Relaxed structures: HgZnSSe

Biaxial strain was applied to HgZnSSe in the (0001) plane. Positive strain is tensile. Indices refer to the conventional cell of the ordered crystal (R3m). The atoms and the rest of the lattice relaxed, so that the only stress is the imposed one.

HgZnSSe (R3m), +1% biaxial strain in the (0001) plane, relaxed in PBE (GPAW):
{"group": "R3m", "cell": {"a": 4.147, "c": 20.48}, "sites": [["Hg", "3a", 0, 0, 0.0062], ["S", "3a", 0, 0, 0.1314], ["Se", "3a", 0, 0, 0.6165], ["Zn", "3a", 0, 0, 0.4959]]}

HgZnSSe (R3m), +2% biaxial strain in the (0001) plane, relaxed in PBE (GPAW):
{"group": "R3m", "cell": {"a": 4.188, "c": 20.337}, "sites": [["Hg", "3a", 0, 0, 0.9946], ["S", "3a", 0, 0, 0.8683], ["Se", "3a", 0, 0, 0.3829], ["Zn", "3a", 0, 0, 0.5043]]}

HgZnSSe (R3m), +3% biaxial strain in the (0001) plane, relaxed in PBE (GPAW):
{"group": "R3m", "cell": {"a": 4.229, "c": 20.198}, "sites": [["Hg", "3a", 0, 0, 0.0046], ["S", "3a", 0, 0, 0.1321], ["Se", "3a", 0, 0, 0.6178], ["Zn", "3a", 0, 0, 0.4956]]}

HgZnSSe (R3m), +3% biaxial strain in the (0001) plane, other dimensions held, relaxed in PBE (GPAW):
{"group": "R3m", "cell": {"a": 4.229, "c": 20.627}, "sites": [["Hg", "3a", 0, 0, 0.0052], ["S", "3a", 0, 0, 0.1312], ["Se", "3a", 0, 0, 0.6173], ["Zn", "3a", 0, 0, 0.4964]]}
